Relaxed structures: InGaPAs

Shear strain was applied to InGaPAs between [1-100] and [11-20]. The strain is the decrease of the right angle between them, in hundredths of a radian. Indices refer to the conventional cell of the ordered crystal (P3m1). Only the atoms relaxed in the strained cells.

InGaPAs (P3m1), relaxed in WC (GPAW):
{"group": "P3m1", "cell": {"a": 4.068, "c": 6.748}, "sites": [["As", "1c", "2/3", "1/3", 0.3584], ["Ga", "1c", "2/3", "1/3", 0.9938], ["In", "1a", 0, 0, 0.5109], ["P", "1a", 0, 0, 0.8879]]}

InGaPAs (P3m1), relaxed in LDA (CP2K):
{"group": "P3m1", "cell": {"a": 4.028, "c": 6.703}, "sites": [["As", "1c", "2/3", "1/3", 0.357], ["Ga", "1c", "2/3", "1/3", 0.9937], ["In", "1a", 0, 0, 0.5113], ["P", "1a", 0, 0, 0.889]]}

InGaPAs (P3m1), +1.8% shear strain between [1-100] and [11-20], relaxed in PBE (VASP):
4
Lattice="3.5859 2.0917 0 -3.5488 2.0275 0 0 0 6.837" pbc="T T T"
As 1.208 2.05 2.446
In 0.037 4.119 3.492
P 0 0.014 6.075
Ga 1.208 2.077 6.795

InGaPAs (P3m1), +1.8% shear strain between [1-100] and [11-20], relaxed in WC (GPAW):
4
Lattice="3.5409 2.0655 0 -3.5043 2.0021 0 0 0 6.7479" pbc="T T T"
As 1.193 2.023 2.418
In 0.037 4.066 3.447
P 0 0.016 5.992
Ga 1.192 2.05 6.706

InGaPAs (P3m1), +1.8% shear strain between [1-100] and [11-20], relaxed in LDA (CP2K):
4
Lattice="3.5062 2.0452 0 -3.4699 1.9824 0 0 0 6.7029" pbc="T T T"
As 1.181 2.004 2.393
In -3.47 1.982 3.427
P 0 0.015 5.959
Ga 1.181 2.03 6.661

InGaPAs (P3m1), +3.6% shear strain between [1-100] and [11-20], relaxed in PBE (VASP):
4
Lattice="3.6044 2.1238 0 -3.5303 1.9954 0 0 0 6.837" pbc="T T T"
As 1.227 2.04 2.446
In 0.074 4.116 3.492
P -0.001 0.03 6.075
Ga 1.226 2.096 6.795

InGaPAs (P3m1), +3.6% shear strain between [1-100] and [11-20], relaxed in WC (GPAW):
4
Lattice="3.5592 2.0972 0 -3.486 1.9704 0 0 0 6.7479" pbc="T T T"
As 1.213 2.012 2.418
In 0.074 4.063 3.447
P -0.002 0.033 5.991
Ga 1.21 2.069 6.706

InGaPAs (P3m1), +3.6% shear strain between [1-100] and [11-20], relaxed in LDA (CP2K):
4
Lattice="3.5243 2.0766 0 -3.4518 1.9511 0 0 0 6.7029" pbc="T T T"
As 1.2 1.994 2.393
In 0.073 4.025 3.427
P -0.001 0.031 5.959
Ga 1.199 2.048 6.661

InGaPAs (P3m1), +5.4% shear strain between [1-100] and [11-20], relaxed in PBE (VASP):
4
Lattice="3.623 2.1559 0 -3.5117 1.9633 0 0 0 6.837" pbc="T T T"
As 1.247 2.03 2.445
In 0.112 4.113 3.493
P -0.003 0.045 6.075
Ga 1.244 2.115 6.796

InGaPAs (P3m1), +5.4% shear strain between [1-100] and [11-20], relaxed in WC (GPAW):
4
Lattice="3.5775 2.1289 0 -3.4677 1.9387 0 0 0 6.7479" pbc="T T T"
As 1.233 2.001 2.418
In 0.112 4.06 3.447
P -0.004 0.051 5.991
Ga 1.227 2.087 6.707

InGaPAs (P3m1), +5.4% shear strain between [1-100] and [11-20], relaxed in LDA (CP2K):
4
Lattice="3.5424 2.108 0 -3.4337 1.9197 0 0 0 6.7029" pbc="T T T"
As 1.22 1.984 2.392
In 0.11 4.022 3.427
P -0.003 0.047 5.959
Ga 1.216 2.066 6.661
